Computed properties of TaGaOCl4 (C2)

The starting structure is a calculated one from the Alexandria database (agm002302279).

We optimised the atoms and lattice with plane-wave r2SCAN+rVV10 in our DFT code, keeping the symmetry. We then ran the hybrid HSE06 (our DFT code) and the hybrid DD-PBE0 (our DFT code) on the result. For comparison we relaxed it with rVV10 (our DFT code).

Computing times, on virtual CPUs of a shared AMD EPYC server
Method | k-points | One run
r2SCAN+rVV10 (our DFT code) | 8×8×4 | 1.8 min on 1 CPU
r2SCAN+rVV10 (VASP) | 8×8×4 | not given
rVV10 (our DFT code) | 8×8×4 | 60 s on 1 CPU
r2SCAN (VASP) | 8×8×4 | not given
HSE06 (our DFT code) | 4×4×2 | 79 s on 1 CPU
DD-PBE0 (our DFT code) | 4×4×2 | 59 s on 1 CPU
One run is the wall time to compute the 7-atom cell from scratch, at fixed geometry with those k-points, plus any analysis of its bands, orbitals and charges, which differs between methods. One run of DD-PBE0 (our DFT code) leaves out the run for its permittivity.

DD-PBE0 is a dielectric-dependent global hybrid on PBE, whose share of exact exchange is 1/ε∞. By the cell's electronic permittivity in r2SCAN, 1/ε∞ is 22.7%.

Property | Method and value
Band gap (eV) | r2SCAN+rVV10 gives 2.07, HSE06 gives 2.67, rVV10 gives 1.95, DD-PBE0 gives 3.25
Formation energy (eV/atom) | r2SCAN+rVV10 gives −1.719, rVV10 gives −1.715
Volume per atom (Å³) | r2SCAN+rVV10 gives 22.77, rVV10 gives 23.11
Bulk modulus (GPa) | rVV10 gives 26
Harmonic-mean electron mass (m_e) | r2SCAN+rVV10 gives 1.130, rVV10 gives 1.041
Harmonic-mean hole mass (m_e) | r2SCAN+rVV10 gives 0.79, rVV10 gives 0.78
Shear modulus (GPa) | rVV10 gives 15

In r2SCAN+rVV10 the gap is indirect; the valence edge is mainly Cl p and Ga s; the conduction edge is mainly Ta d. VdW-DF2 in the program VASP disagrees on the volume per atom, giving 24.95 Å³.

At 0 K, r2SCAN+rVV10 finds no imaginary vibration at the zone centre.

The crystal is monoclinic (C2). Its primitive cell in fractional coordinates:
a, b, c = 6.407, 6.407, 7.06 Å; α, β, γ = 106.52°, 106.52°, 35.17°
O 0.8952 0.1048 0.5
Cl 0.5256 0.7557 0.3281
Cl 0.2443 0.4744 0.6719
Cl 0.5278 0.7615 0.8134
Cl 0.2385 0.4722 0.1866
Ga 0.9769 0.0231 0
Ta 0.4225 0.5775 0.5

Ta has 4 Cl at 2.39 and 2 O at 1.83 to 2.04 Å; Ga has 4 Cl at 2.91 to 2.95 Å.